Relaxed structures: SiO2

Biaxial strain was applied to SiO2 in the (11-20) plane. Positive strain is tensile. The atoms and the rest of the lattice relaxed, so that the only stress is the imposed one.

SiO2 (P6322), -0.75% biaxial strain in the (11-20) plane, relaxed in PBE:
{"group": "C222_1", "cell": {"a": 5.109, "b": 8.769, "c": 8.564}, "sites": [["O", "4a", 0.089, 0.5, 0], ["O", "4b", 0, 0.3325, 0.75], ["O", "8c", 0.2091, 0.2063, 0.9994], ["Si", "8c", 0.0014, 0.3328, 0.9379]]}

SiO2 (P6322), +0.75% biaxial strain in the (11-20) plane, relaxed in PBE:
{"group": "C222_1", "cell": {"a": 5.095, "b": 8.901, "c": 8.693}, "sites": [["O", "4a", 0.076, 0.5, 0.5], ["O", "4b", 0, 0.3342, 0.25], ["O", "8c", 0.2099, 0.2116, 0.5002], ["Si", "8c", 0.0007, 0.3338, 0.0634]]}

SiO2 (P6322), +1.5% biaxial strain in the (11-20) plane, relaxed in PBE:
{"group": "C222_1", "cell": {"a": 5.091, "b": 8.968, "c": 8.758}, "sites": [["O", "4a", 0.0666, 0.5, 0.5], ["O", "4b", 0, 0.3347, 0.25], ["O", "8c", 0.2091, 0.2147, 0.5015], ["Si", "8c", 0.003, 0.3342, 0.0641]]}

SiO2 (P6322), +1.5% biaxial strain in the (11-20) plane, other dimensions held, relaxed in PBE:
{"group": "C222_1", "cell": {"a": 5.101, "b": 8.968, "c": 8.758}, "sites": [["O", "4a", 0.0666, 0.5, 0.5], ["O", "4b", 0, 0.3347, 0.25], ["O", "8c", 0.2108, 0.2152, 0.5011], ["Si", "8c", 0.0022, 0.3341, 0.064]]}
